SrMn5As3 (Cmcm)

The starting structure is that of SrNi5As3 (Cmcm), with Ni replaced by Mn.

Method
VASP relaxed the atoms and the lattice in PBE, with PBE PAW potentials (Mn_pv, As, Sr_sv), a 520 eV cutoff, Gaussian smearing of 0.1 eV and 7×7×2 k-points along the computed cell's own vectors. The spins are collinear and spin–orbit coupling is left out, so no moment has an orbital part. An atom's moment is the part within a sphere round it, so the atoms' moments needn't add up to the cell's. In a test, such moments on V to Ni lay typically 0.2 to 0.4 μB from measured ordered moments. In a test, a search of spin orders like the one below ended with antiparallel spins for three in four known antiferromagnets, and with parallel ones for seven in eight ferromagnets.

Computing times, on virtual CPUs of a shared Intel Xeon server
Method | k-points | Work | Runs | Total CPU time
PBE (VASP) | 7×7×2 | 1 cell of 18 atoms, relaxed | 8 | 7.7 h
A total includes any relaxation, mostly from another method's geometry, and further runs for band edges, spin states, other properties or references, whose cells and meshes can differ.

The PBE formation energy is against the pure elements, each relaxed by the same method, and has no fitted corrections. In a test on known compounds, such values lay typically 0.05 eV per atom from measured enthalpies, and over 0.18 in one case of ten. It doesn't show whether the crystal is stable against other compounds.

Structure
The crystal is orthorhombic (Cmcm). Its 18-atom cell in JSON:
{"lattice_angstrom": [[1.884, -6.3061, 0.0], [1.884, 6.3061, 0.0], [0.0, 0.0, 12.1818]], "species": ["Mn", "Mn", "Mn", "Mn", "Mn", "Mn", "Mn", "Mn", "Mn", "Mn", "As", "As", "As", "As", "As", "As", "Sr", "Sr"], "fractional": [[0.1905, 0.8095, 0.4406], [0.8095, 0.1905, 0.9406], [0.0, 0.0, 0.5], [0.0, 0.0, 0.0], [0.5577, 0.4423, 0.1396], [0.4423, 0.5577, 0.8604], [0.4423, 0.5577, 0.6396], [0.1905, 0.8095, 0.0594], [0.8095, 0.1905, 0.5594], [0.5577, 0.4423, 0.3604], [0.6209, 0.3791, 0.9472], [0.1221, 0.8779, 0.25], [0.6209, 0.3791, 0.5528], [0.3791, 0.6209, 0.4472], [0.8779, 0.1221, 0.75], [0.3791, 0.6209, 0.0528], [0.1624, 0.8376, 0.75], [0.8376, 0.1624, 0.25]]}

Spin moments in μB, in the same order of atoms:
PBE: 2.01 −2.01 2.02 −2.02 −2.29 −2.29 2.29 −2.01 2.01 2.29 0.09 0.00 −0.09 −0.09 0.00 0.09 0.00 0.00

Results
Property | Method and value
Net spin moment of the 18-atom cell | PBE gives 0.00 μB
Formation energy | PBE gives −0.312 eV/atom
Volume | PBE gives 16.08 Å³ per atom

In PBE the state given has antiparallel spins that cancel, and no gap or one of under 0.1 eV. Its spins started with sizes of 4 μB on Mn. The crystal was first relaxed from a start with parallel spins, and two other patterns of signs were then tried at that geometry. The lower lay 6 meV per atom of Mn below the first state, so it was relaxed in its turn and is the one given. The first had parallel spins, with a net moment of 21.62 μB for this cell. So small a difference leaves the true order open. The relaxation kept the symmetry of the atoms and their starting spins. Any distortions of under 0.02 Å were then averaged out.